Relaxed structures: Mg2HgZnTe4

One point defect at a time was put into Mg2HgZnTe4: Mg vacancy (site 2 of 2); Zn vacancy. The perfect cell has 32 atoms. Its lattice was held, and the atoms relaxed.

A neutral Mg vacancy (site 2 of 2) in Mg2HgZnTe4 (P3m1), 32-atom cell, relaxed in r2SCAN (VASP):
{"group": "P3m1", "cell": {"a": 9.047, "c": 14.859}, "sites": [["Hg", "1c", "2/3", "1/3", 0.7434], ["Hg", "3d", 0.1544, 0.3089, 0.7534], ["Mg", "1a", 0, 0, 0.0094], ["Mg", "3d", 0.0047, 0.5024, 0.4895], ["Mg", "3d", 0.5017, 0.0035, 0.0064], ["Te", "1a", 0, 0, 0.1975], ["Te", "1a", 0, 0, 0.6584], ["Te", "1c", "2/3", "1/3", 0.431], ["Te", "1c", "2/3", "1/3", 0.9379], ["Te", "3d", 0.0001, 0.5001, 0.1963], ["Te", "3d", 0.007, 0.5035, 0.6813], ["Te", "3d", 0.1589, 0.3178, 0.4327], ["Te", "3d", 0.1662, 0.3325, 0.9431], ["Zn", "1c", "2/3", "1/3", 0.2523], ["Zn", "3d", 0.1669, 0.3337, 0.2566]]}

A neutral Mg vacancy (site 2 of 2) in Mg2HgZnTe4 (P3m1), 32-atom cell, relaxed in PBEsol (VASP):
{"group": "P3m1", "cell": {"a": 8.994, "c": 14.778}, "sites": [["Hg", "1c", "2/3", "1/3", 0.7435], ["Hg", "3d", 0.155, 0.3099, 0.7513], ["Mg", "1a", 0, 0, 0.0088], ["Mg", "3d", 0.0086, 0.5043, 0.4875], ["Mg", "3d", 0.5014, 0.0029, 0.0076], ["Te", "1a", 0, 0, 0.1977], ["Te", "1a", 0, 0, 0.6562], ["Te", "1c", "2/3", "1/3", 0.431], ["Te", "1c", "2/3", "1/3", 0.9372], ["Te", "3d", 0.0012, 0.5006, 0.1987], ["Te", "3d", 0.0066, 0.5033, 0.6807], ["Te", "3d", 0.1527, 0.3053, 0.4349], ["Te", "3d", 0.1664, 0.3328, 0.941], ["Zn", "1c", "2/3", "1/3", 0.2524], ["Zn", "3d", 0.166, 0.332, 0.2586]]}

A neutral Zn vacancy in Mg2HgZnTe4 (P3m1), 32-atom cell, spin-polarized, relaxed in r2SCAN (VASP):
{"group": "P3m1", "cell": {"a": 9.047, "c": 14.859}, "sites": [["Hg", "1b", "1/3", "2/3", 0.7625], ["Hg", "3d", 0.3303, 0.1652, 0.7494], ["Mg", "1c", "2/3", "1/3", 0.0073], ["Mg", "1c", "2/3", "1/3", 0.4919], ["Mg", "3d", 0.163, 0.3261, 0.0067], ["Mg", "3d", 0.175, 0.3499, 0.4881], ["Te", "1b", "1/3", "2/3", 0.4086], ["Te", "1b", "1/3", "2/3", 0.9515], ["Te", "1c", "2/3", "1/3", 0.1976], ["Te", "1c", "2/3", "1/3", 0.6808], ["Te", "3d", 0.153, 0.306, 0.1951], ["Te", "3d", 0.1698, 0.3395, 0.6798], ["Te", "3d", 0.3315, 0.1657, 0.434], ["Te", "3d", 0.3352, 0.1676, 0.9405], ["Zn", "3d", 0.3353, 0.1676, 0.2566]]}

A neutral Zn vacancy in Mg2HgZnTe4 (P3m1), 32-atom cell, spin-polarized, relaxed in PBEsol (VASP) (doubtful):
{"group": "P3m1", "cell": {"a": 8.994, "c": 14.778}, "sites": [["Hg", "1a", 0, 0, 0.7624], ["Hg", "3d", 0.5004, 0.0008, 0.7509], ["Mg", "1b", "1/3", "2/3", 0.0103], ["Mg", "1b", "1/3", "2/3", 0.4873], ["Mg", "3d", 0.3129, 0.1565, 0.4883], ["Mg", "3d", 0.3402, 0.1701, 0.01], ["Te", "1a", 0, 0, 0.4024], ["Te", "1a", 0, 0, 0.9499], ["Te", "1b", "1/3", "2/3", 0.2002], ["Te", "1b", "1/3", "2/3", 0.6791], ["Te", "3d", 0.002, 0.501, 0.9405], ["Te", "3d", 0.3283, 0.1641, 0.6811], ["Te", "3d", 0.344, 0.172, 0.1978], ["Te", "3d", 0.5022, 0.0044, 0.4317], ["Zn", "3d", 0.5025, 0.005, 0.2526]]}
